Relaxed structures: Rb2AuCuSe2

A uniaxial stress strained Rb2AuCuSe2 along [001]. Positive strain is tensile. Indices refer to the conventional cell of the ordered crystal (C2/m). The atoms and the rest of the lattice relaxed, so that the only stress is the imposed one.

Rb2AuCuSe2 (C2/m), relaxed in r2SCAN+D3(BJ)-ATM+SOC (our DFT code):
{"group": "C2/m", "cell": {"a": 15.197, "b": 5.032, "c": 5.226, "beta": 90.94}, "sites": [["Au", "2c", 0, 0, 0.5], ["Cu", "2a", 0, 0, 0], ["Rb", "4i", 0.1451, 0.5, 0.7329], ["Se", "4i", 0.1296, 0, 0.2254]]}

Rb2AuCuSe2 (C2/m), -2% uniaxial strain along [001], relaxed in r2SCAN (our DFT code):
{"group": "C2/m", "cell": {"a": 15.376, "b": 5.152, "c": 5.156, "beta": 91.18}, "sites": [["Au", "2c", 0, 0, 0.5], ["Cu", "2a", 0, 0, 0], ["Rb", "4i", 0.1449, 0.5, 0.7321], ["Se", "4i", 0.1294, 0, 0.2246]]}

Rb2AuCuSe2 (C2/m), -2% uniaxial strain along [001], relaxed in PBEsol (our DFT code):
{"group": "C2/m", "cell": {"a": 15.184, "b": 5.117, "c": 5.123, "beta": 90.83}, "sites": [["Au", "2c", 0, 0, 0.5], ["Cu", "2a", 0, 0, 0], ["Rb", "4i", 0.1441, 0.5, 0.7327], ["Se", "4i", 0.1304, 0, 0.223]]}

Rb2AuCuSe2 (C2/m), -2% uniaxial strain along [001], relaxed in r2SCAN+D3(BJ)-ATM+SOC (our DFT code):
{"group": "C2/m", "cell": {"a": 15.279, "b": 5.063, "c": 5.121, "beta": 90.96}, "sites": [["Au", "2c", 0, 0, 0.5], ["Cu", "2a", 0, 0, 0], ["Rb", "4i", 0.1455, 0.5, 0.7311], ["Se", "4i", 0.1303, 0, 0.2244]]}

Rb2AuCuSe2 (C2/m), -2% uniaxial strain along [001], relaxed in LDA (SIESTA):
{"group": "C2/m", "cell": {"a": 14.974, "b": 4.927, "c": 5.029, "beta": 90.05}, "sites": [["Au", "2c", 0, 0, 0.5], ["Cu", "2a", 0, 0, 0], ["Rb", "4i", 0.1439, 0.5, 0.2784], ["Se", "4i", 0.1353, 0, 0.7876]]}

Rb2AuCuSe2 (C2/m), -1% uniaxial strain along [001], relaxed in r2SCAN (our DFT code):
{"group": "C2/m", "cell": {"a": 15.33, "b": 5.138, "c": 5.209, "beta": 91.15}, "sites": [["Au", "2c", 0, 0, 0.5], ["Cu", "2a", 0, 0, 0], ["Rb", "4i", 0.1446, 0.5, 0.733], ["Se", "4i", 0.1291, 0, 0.225]]}

Rb2AuCuSe2 (C2/m), -1% uniaxial strain along [001], relaxed in PBEsol (our DFT code):
{"group": "C2/m", "cell": {"a": 15.137, "b": 5.105, "c": 5.175, "beta": 90.81}, "sites": [["Au", "2c", 0, 0, 0.5], ["Cu", "2a", 0, 0, 0], ["Rb", "4i", 0.1438, 0.5, 0.7338], ["Se", "4i", 0.1301, 0, 0.2234]]}

Rb2AuCuSe2 (C2/m), -1% uniaxial strain along [001], relaxed in r2SCAN+D3(BJ)-ATM+SOC (our DFT code):
{"group": "C2/m", "cell": {"a": 15.243, "b": 5.047, "c": 5.174, "beta": 90.93}, "sites": [["Au", "2c", 0, 0, 0.5], ["Cu", "2a", 0, 0, 0], ["Rb", "4i", 0.1453, 0.5, 0.7321], ["Se", "4i", 0.1299, 0, 0.2248]]}

Rb2AuCuSe2 (C2/m), -1% uniaxial strain along [001], relaxed in LDA (SIESTA):
{"group": "C2/m", "cell": {"a": 14.941, "b": 4.906, "c": 5.081, "beta": 90.08}, "sites": [["Au", "2c", 0, 0, 0.5], ["Cu", "2a", 0, 0, 0], ["Rb", "4i", 0.1438, 0.5, 0.7243], ["Se", "4i", 0.1349, 0, 0.2142]]}

Rb2AuCuSe2 (C2/m), +1% uniaxial strain along [001], relaxed in r2SCAN (our DFT code):
{"group": "C2/m", "cell": {"a": 15.233, "b": 5.115, "c": 5.314, "beta": 91.06}, "sites": [["Au", "2c", 0, 0, 0.5], ["Cu", "2a", 0, 0, 0], ["Rb", "4i", 0.1441, 0.5, 0.7346], ["Se", "4i", 0.1286, 0, 0.2255]]}

Rb2AuCuSe2 (C2/m), +1% uniaxial strain along [001], relaxed in PBEsol (our DFT code):
{"group": "C2/m", "cell": {"a": 15.038, "b": 5.086, "c": 5.28, "beta": 90.75}, "sites": [["Au", "2c", 0, 0, 0.5], ["Cu", "2a", 0, 0, 0], ["Rb", "4i", 0.1432, 0.5, 0.7359], ["Se", "4i", 0.1295, 0, 0.2242]]}

Rb2AuCuSe2 (C2/m), +1% uniaxial strain along [001], relaxed in r2SCAN+D3(BJ)-ATM+SOC (our DFT code):
{"group": "C2/m", "cell": {"a": 15.153, "b": 5.017, "c": 5.278, "beta": 90.92}, "sites": [["Au", "2c", 0, 0, 0.5], ["Cu", "2a", 0, 0, 0], ["Rb", "4i", 0.1449, 0.5, 0.7337], ["Se", "4i", 0.1293, 0, 0.2258]]}

Rb2AuCuSe2 (C2/m), +1% uniaxial strain along [001], relaxed in LDA (SIESTA):
{"group": "C2/m", "cell": {"a": 14.872, "b": 4.862, "c": 5.183, "beta": 90.2}, "sites": [["Au", "2c", 0, 0, 0.5], ["Cu", "2a", 0, 0, 0], ["Rb", "4i", 0.1435, 0.5, 0.7279], ["Se", "4i", 0.1342, 0, 0.2167]]}

Rb2AuCuSe2 (C2/m), +2% uniaxial strain along [001], relaxed in r2SCAN (our DFT code):
{"group": "C2/m", "cell": {"a": 15.182, "b": 5.105, "c": 5.366, "beta": 91.04}, "sites": [["Au", "2c", 0, 0, 0.5], ["Cu", "2a", 0, 0, 0], ["Rb", "4i", 0.1438, 0.5, 0.7355], ["Se", "4i", 0.1283, 0, 0.2259]]}

Rb2AuCuSe2 (C2/m), +2% uniaxial strain along [001], relaxed in PBEsol (our DFT code):
{"group": "C2/m", "cell": {"a": 14.985, "b": 5.079, "c": 5.332, "beta": 90.7}, "sites": [["Au", "2c", 0, 0, 0.5], ["Cu", "2a", 0, 0, 0], ["Rb", "4i", 0.1428, 0.5, 0.737], ["Se", "4i", 0.1293, 0, 0.2244]]}

Rb2AuCuSe2 (C2/m), +2% uniaxial strain along [001], relaxed in r2SCAN+D3(BJ)-ATM+SOC (our DFT code):
{"group": "C2/m", "cell": {"a": 15.107, "b": 5.005, "c": 5.33, "beta": 90.9}, "sites": [["Au", "2c", 0, 0, 0.5], ["Cu", "2a", 0, 0, 0], ["Rb", "4i", 0.1447, 0.5, 0.7347], ["Se", "4i", 0.129, 0, 0.2261]]}

Rb2AuCuSe2 (C2/m), +2% uniaxial strain along [001], relaxed in LDA (SIESTA):
{"group": "C2/m", "cell": {"a": 14.827, "b": 4.847, "c": 5.235, "beta": 90.17}, "sites": [["Au", "2c", 0, 0, 0.5], ["Cu", "2a", 0, 0, 0], ["Rb", "4i", 0.1432, 0.5, 0.7295], ["Se", "4i", 0.1339, 0, 0.2173]]}

Rb2AuCuSe2 (C2/m), +2% uniaxial strain along [001], other dimensions held, relaxed in r2SCAN (our DFT code):
{"group": "C2/m", "cell": {"a": 15.283, "b": 5.126, "c": 5.366, "beta": 91.14}, "sites": [["Au", "2c", 0, 0, 0.5], ["Cu", "2a", 0, 0, 0], ["Rb", "4i", 0.1439, 0.5, 0.7358], ["Se", "4i", 0.1276, 0, 0.2265]]}

Rb2AuCuSe2 (C2/m), +2% uniaxial strain along [001], other dimensions held, relaxed in PBEsol (our DFT code):
{"group": "C2/m", "cell": {"a": 15.089, "b": 5.095, "c": 5.332, "beta": 90.8}, "sites": [["Au", "2c", 0, 0, 0.5], ["Cu", "2a", 0, 0, 0], ["Rb", "4i", 0.143, 0.5, 0.7373], ["Se", "4i", 0.1285, 0, 0.225]]}

Rb2AuCuSe2 (C2/m), +2% uniaxial strain along [001], other dimensions held, relaxed in r2SCAN+D3(BJ)-ATM+SOC (our DFT code):
{"group": "C2/m", "cell": {"a": 15.196, "b": 5.032, "c": 5.33, "beta": 90.95}, "sites": [["Au", "2c", 0, 0, 0.5], ["Cu", "2a", 0, 0, 0], ["Rb", "4i", 0.1447, 0.5, 0.7347], ["Se", "4i", 0.1284, 0, 0.2265]]}

Rb2AuCuSe2 (C2/m), +2% uniaxial strain along [001], other dimensions held, relaxed in LDA (SIESTA):
{"group": "C2/m", "cell": {"a": 14.914, "b": 4.881, "c": 5.235, "beta": 90.23}, "sites": [["Au", "2c", 0, 0, 0.5], ["Cu", "2a", 0, 0, 0], ["Rb", "4i", 0.1431, 0.5, 0.7295], ["Se", "4i", 0.1333, 0, 0.2177]]}
